TaNb5C3S6 (Cm)

This crystal was modelled from Nb2CSe2 (P-3m1) by relaxing it anew from a structure of space group C2/m, then replacing 16.7% of the Nb by Ta in an ordered pattern, then replacing Se by S.

Method
The DFT code relaxed the cell in r2SCAN+D3(BJ), with the DFT code's soft PAW datasets, plane waves to 500 eV, Gaussian smearing of 0.1 eV. A copy was also relaxed with the hybrid HSE06+D3(BJ).

Computing times, on virtual CPUs of a shared AMD EPYC server
Method | k-points | One run
r2SCAN+D3(BJ) | 6×6×3 | 1.8 min on 1 CPU
r2SCAN | 6×6×3 | 71 s on 1 CPU
HSE03 | 6×6×3 | 2.4 min on 4 CPUs
HSE06+D3(BJ) | 6×6×3 | 3.6 min on 4 CPUs
One run is the wall time to compute the 15-atom cell from scratch, at fixed geometry with those k-points, plus any analysis of its bands, orbitals and charges, which differs between methods.

The formation energy's elemental references include diamond-cubic C and the S8 molecule. HSE06+D3(BJ): In tests on layered crystals, this functional made a layer's own lattice about 1% too small, and put the layers about 3% too close. HSE06+D3(BJ) tends to make a metal's bands too wide and its moments too large, so a GGA is often nearer to measurement. The density of states is a broadened average over interpolated bands, and can be 20% or more from the value at the Fermi level itself.

Structure
The crystal is monoclinic (Cm). Its primitive cell in POSCAR format:
TaNb5C3S6
1.0
-2.828 4.916 0.238
-2.828 -4.9163 0.2428
-0.2268 -1.6428 8.5575
C S Ta Nb
3 6 1 5
Direct
0.0036 0.0003 0.9991
0.3333 0.6706 0.9991
0.6631 0.33 0.9991
0.6667 0.5564 0.3291
0 0.223 0.3291
0.3333 0.8894 0.3296
0.0012 0.7781 0.6713
0.3333 0.4422 0.6714
0.6655 0.1103 0.6713
0.3333 0.0475 0.8574
0.6668 0.7128 0.8619
0.9998 0.3794 0.8619
0.3333 0.2858 0.1399
0.6659 0.9534 0.1399
0.0008 0.6209 0.1399

Stability
At 0 K, rVV10 in a DFT program finds no imaginary vibration at the zone centre.

Properties
Property | Method and value
Formation energy (eV/atom) | r2SCAN+D3(BJ) gives −1.113, HSE06+D3(BJ) gives −1.112
Volume per atom (Å³) | r2SCAN+D3(BJ) gives 15.83, HSE06+D3(BJ) gives 14.84
Bulk modulus (GPa) | r2SCAN+D3(BJ) gives 77
Density of states within 0.4 eV of E_F (states/eV per atom) | r2SCAN+D3(BJ) gives 0.27, HSE06+D3(BJ) gives 0.21

It has no band gap in r2SCAN+D3(BJ), and the states at the Fermi level are mainly Nb d and S p. It has none in HSE03 or HSE06+D3(BJ) either.